Relaxed structures: Al8C3N4

In Al8C3N4, one Al atom in 24 (next to 1 C and 3 N) was replaced by Fe or Sn. All runs used one cell of 45 atoms, in which the atoms and the lattice relaxed.

Al8C3N4 (R-3m), relaxed in r2SCAN:
{"group": "R-3m", "cell": {"a": 3.213, "c": 55.362}, "sites": [["Al", "6c", 0, 0, 0.0627], ["Al", "6c", 0, 0, 0.1501], ["Al", "6c", 0, 0, 0.2251], ["Al", "6c", 0, 0, 0.3157], ["C", "3a", 0, 0, 0], ["C", "6c", 0, 0, 0.19], ["N", "6c", 0, 0, 0.0958], ["N", "6c", 0, 0, 0.2826]]}

Al8C3N4 (R-3m), relaxed in HSE06:
{"group": "R-3m", "cell": {"a": 3.21, "c": 55.322}, "sites": [["Al", "6c", 0, 0, 0.0628], ["Al", "6c", 0, 0, 0.1501], ["Al", "6c", 0, 0, 0.2251], ["Al", "6c", 0, 0, 0.3156], ["C", "3a", 0, 0, 0], ["C", "6c", 0, 0, 0.19], ["N", "6c", 0, 0, 0.0958], ["N", "6c", 0, 0, 0.2826]]}

Fe substituting for Al (next to 1 C and 3 N) in Al8C3N4 (R-3m), 1 in 24, spin-polarized, relaxed in r2SCAN:
45
Lattice="-4.831 2.7892 0 0 5.5784 0 -1.6104 -0.9298 -18.4498" pbc="T T T"
C -3.221 1.861 -18.443
C -4.83 4.648 -18.443
C -1.612 4.648 -18.443
Al -4.829 2.79 -17.475
Al -1.613 2.791 -17.475
Al -3.221 5.576 -17.475
N -4.831 2.789 -15.641
N -1.61 2.789 -15.641
N -3.221 5.578 -15.641
Al -3.221 1.859 -14.981
Al -4.831 4.649 -14.981
Al -1.61 4.649 -14.98
N -3.221 1.859 -13.146
N -4.831 4.649 -13.146
N -1.61 4.649 -13.145
Al -4.83 2.79 -12.466
Al -1.61 2.788 -12.466
Al -3.222 5.579 -12.466
C -4.83 2.79 -10.521
C -1.61 2.788 -10.521
C -3.222 5.579 -10.521
Al -1.61 4.649 -10.167
Al -3.221 1.859 -10.136
Al -4.831 4.649 -10.136
Al -4.823 2.794 -8.299
Al -1.61 2.78 -8.299
Al -3.229 5.583 -8.299
C -3.221 1.859 -7.944
C -4.831 4.649 -7.944
C -1.61 4.649 -7.927
Al -3.221 1.859 -5.985
Al -4.831 4.649 -5.985
Fe -1.61 4.649 -5.984
N -1.61 2.701 -5.301
N -4.755 2.833 -5.301
N -3.297 5.623 -5.301
Al -4.822 2.794 -3.478
Al -1.61 2.779 -3.478
Al -3.23 5.584 -3.478
N -3.221 1.859 -2.794
N -4.831 4.649 -2.794
N -1.61 4.649 -2.819
Al -3.221 1.859 -0.971
Al -4.831 4.649 -0.971
Al -1.61 4.649 -0.985

Fe substituting for Al (next to 1 C and 3 N) in Al8C3N4 (R-3m), 1 in 24, spin-polarized, relaxed in PBEsol:
45
Lattice="-4.8344 2.7911 0 0 5.5822 0 -1.6115 -0.9304 -18.4609" pbc="T T T"
C -3.223 1.862 -18.455
C -4.834 4.651 -18.455
C -1.612 4.651 -18.455
Al -4.833 2.792 -17.484
Al -1.613 2.792 -17.484
Al -3.223 5.58 -17.484
N -4.835 2.791 -15.642
N -1.611 2.791 -15.642
N -3.223 5.582 -15.642
Al -3.223 1.861 -14.988
Al -4.834 4.652 -14.988
Al -1.611 4.652 -14.987
N -3.223 1.861 -13.146
N -4.834 4.652 -13.146
N -1.611 4.652 -13.145
Al -4.833 2.792 -12.472
Al -1.611 2.789 -12.472
Al -3.225 5.583 -12.472
C -4.833 2.792 -10.521
C -1.611 2.789 -10.521
C -3.224 5.583 -10.521
Al -1.611 4.652 -10.181
Al -3.223 1.861 -10.138
Al -4.834 4.652 -10.138
Al -4.828 2.795 -8.298
Al -1.611 2.784 -8.298
Al -3.229 5.586 -8.298
C -3.223 1.861 -7.953
C -4.834 4.652 -7.953
C -1.611 4.652 -7.903
Al -3.223 1.861 -5.991
Al -4.834 4.652 -5.991
Fe -1.611 4.652 -5.982
N -1.611 2.713 -5.32
N -4.767 2.83 -5.319
N -3.29 5.621 -5.32
Al -4.83 2.794 -3.488
Al -1.611 2.786 -3.488
Al -3.228 5.585 -3.488
N -3.223 1.861 -2.81
N -4.834 4.652 -2.81
N -1.611 4.652 -2.827
Al -3.223 1.861 -0.979
Al -4.834 4.652 -0.979
Al -1.611 4.652 -0.988

Fe substituting for Al (next to 1 C and 3 N) in Al8C3N4 (R-3m), 1 in 24, spin-polarized, relaxed in HSE06:
45
Lattice="-4.8263 2.7865 0 0 5.573 0 -1.6088 -0.9288 -18.4416" pbc="T T T"
C -3.218 1.859 -18.435
C -4.825 4.643 -18.435
C -1.61 4.643 -18.435
Al -4.824 2.788 -17.46
Al -1.611 2.788 -17.46
Al -3.217 5.57 -17.46
N -4.826 2.786 -15.634
N -1.609 2.787 -15.634
N -3.217 5.573 -15.634
Al -3.218 1.857 -14.967
Al -4.826 4.644 -14.967
Al -1.609 4.644 -14.966
N -3.218 1.858 -13.14
N -4.826 4.644 -13.14
N -1.609 4.644 -13.139
Al -4.825 2.787 -12.453
Al -1.609 2.785 -12.453
Al -3.219 5.574 -12.453
C -4.825 2.787 -10.515
C -1.609 2.785 -10.515
C -3.218 5.573 -10.515
Al -1.609 4.644 -10.163
Al -3.218 1.858 -10.134
Al -4.826 4.644 -10.134
Al -4.818 2.791 -8.3
Al -1.609 2.777 -8.3
Al -3.226 5.578 -8.3
C -3.218 1.858 -7.941
C -4.826 4.644 -7.941
C -1.609 4.644 -7.925
Al -3.218 1.858 -5.988
Al -4.826 4.644 -5.988
Fe -1.609 4.644 -5.991
N -1.609 2.702 -5.298
N -4.753 2.829 -5.298
N -3.29 5.615 -5.298
Al -4.816 2.792 -3.481
Al -1.609 2.775 -3.481
Al -3.228 5.579 -3.481
N -3.218 1.858 -2.792
N -4.826 4.644 -2.792
N -1.609 4.644 -2.817
Al -3.218 1.858 -0.975
Al -4.826 4.644 -0.975
Al -1.609 4.644 -0.991

Sn substituting for Al (next to 1 C and 3 N) in Al8C3N4 (R-3m), 1 in 24, relaxed in r2SCAN:
45
Lattice="-4.8434 2.7964 0 0 5.5927 0 -1.6145 -0.9321 -18.5171" pbc="T T T"
C -3.229 1.867 -18.49
C -4.841 4.659 -18.49
C -1.617 4.659 -18.49
Al -4.84 2.798 -17.523
Al -1.618 2.798 -17.523
Al -3.229 5.589 -17.523
N -4.843 2.796 -15.676
N -1.615 2.797 -15.676
N -3.229 5.592 -15.676
Al -3.229 1.864 -15.044
Al -4.844 4.661 -15.044
Al -1.614 4.661 -15.043
N -3.229 1.864 -13.195
N -4.844 4.661 -13.195
N -1.614 4.661 -13.194
Al -4.843 2.797 -12.542
Al -1.615 2.796 -12.542
Al -3.229 5.593 -12.542
C -4.842 2.797 -10.587
C -1.614 2.794 -10.587
C -3.231 5.594 -10.587
Al -3.229 1.864 -10.296
Al -4.843 4.661 -10.296
Al -1.614 4.661 -10.284
Al -4.808 2.817 -8.433
Al -1.614 2.756 -8.433
Al -3.264 5.613 -8.433
C -1.614 4.661 -8.098
C -3.229 1.864 -7.946
C -4.843 4.661 -7.946
Sn -1.614 4.661 -6.05
Al -3.229 1.864 -6.016
Al -4.843 4.661 -6.016
N -1.614 2.686 -5.245
N -4.748 2.851 -5.245
N -3.324 5.648 -5.245
Al -4.824 2.808 -3.386
Al -1.614 2.773 -3.386
Al -3.249 5.604 -3.386
N -3.229 1.864 -2.764
N -4.843 4.661 -2.764
N -1.614 4.661 -2.808
Al -3.229 1.864 -0.911
Al -4.843 4.661 -0.911
Al -1.615 4.661 -0.936

Sn substituting for Al (next to 1 C and 3 N) in Al8C3N4 (R-3m), 1 in 24, relaxed in PBEsol:
45
Lattice="-4.8478 2.7989 0 0 5.5977 0 -1.6159 -0.933 -18.5525" pbc="T T T"
C -3.232 1.868 -18.524
C -4.846 4.664 -18.524
C -1.618 4.664 -18.524
Al -4.844 2.801 -17.549
Al -1.62 2.801 -17.549
Al -3.232 5.593 -17.549
N -4.848 2.799 -15.696
N -1.616 2.799 -15.696
N -3.232 5.597 -15.696
Al -3.232 1.866 -15.068
Al -4.848 4.665 -15.068
Al -1.616 4.665 -15.067
N -3.232 1.866 -13.214
N -4.848 4.665 -13.214
N -1.616 4.665 -13.212
Al -4.847 2.799 -12.564
Al -1.616 2.798 -12.564
Al -3.233 5.598 -12.564
C -4.846 2.8 -10.606
C -1.616 2.797 -10.606
C -3.234 5.599 -10.606
Al -3.232 1.866 -10.316
Al -4.848 4.665 -10.316
Al -1.616 4.665 -10.308
Al -4.814 2.819 -8.45
Al -1.616 2.76 -8.45
Al -3.266 5.617 -8.45
C -1.616 4.665 -8.115
C -3.232 1.866 -7.966
C -4.848 4.665 -7.966
Sn -1.616 4.665 -6.065
Al -3.232 1.866 -6.033
Al -4.848 4.665 -6.033
N -1.616 2.689 -5.261
N -4.752 2.854 -5.261
N -3.327 5.653 -5.261
Al -4.829 2.81 -3.397
Al -1.616 2.777 -3.397
Al -3.251 5.609 -3.397
N -3.232 1.866 -2.777
N -4.848 4.665 -2.777
N -1.616 4.665 -2.821
Al -3.232 1.866 -0.919
Al -4.848 4.665 -0.919
Al -1.616 4.665 -0.945

Sn substituting for Al (next to 1 C and 3 N) in Al8C3N4 (R-3m), 1 in 24, relaxed in HSE06:
45
Lattice="-4.8363 2.7922 0 0 5.5844 0 -1.6121 -0.9307 -18.5003" pbc="T T T"
C -3.224 1.864 -18.473
C -4.834 4.652 -18.473
C -1.614 4.652 -18.474
Al -4.833 2.794 -17.502
Al -1.616 2.794 -17.502
Al -3.224 5.58 -17.502
N -4.836 2.792 -15.659
N -1.612 2.793 -15.659
N -3.224 5.584 -15.659
Al -3.224 1.861 -15.028
Al -4.837 4.654 -15.028
Al -1.612 4.654 -15.027
N -3.224 1.861 -13.182
N -4.836 4.654 -13.182
N -1.612 4.654 -13.181
Al -4.836 2.792 -12.531
Al -1.612 2.792 -12.531
Al -3.225 5.585 -12.531
C -4.834 2.793 -10.577
C -1.612 2.79 -10.577
C -3.226 5.585 -10.577
Al -3.224 1.861 -10.288
Al -4.836 4.654 -10.288
Al -1.612 4.654 -10.274
Al -4.802 2.812 -8.425
Al -1.612 2.753 -8.425
Al -3.258 5.604 -8.425
C -1.612 4.654 -8.084
C -3.224 1.861 -7.938
C -4.836 4.654 -7.938
Al -3.224 1.861 -6.01
Al -4.836 4.654 -6.01
Sn -1.612 4.654 -6.043
N -1.612 2.69 -5.243
N -4.748 2.843 -5.243
N -3.313 5.636 -5.243
Al -4.817 2.803 -3.386
Al -1.612 2.77 -3.386
Al -3.243 5.595 -3.386
N -3.224 1.861 -2.767
N -4.836 4.654 -2.767
N -1.612 4.654 -2.809
Al -3.224 1.861 -0.916
Al -4.836 4.654 -0.916
Al -1.612 4.654 -0.941
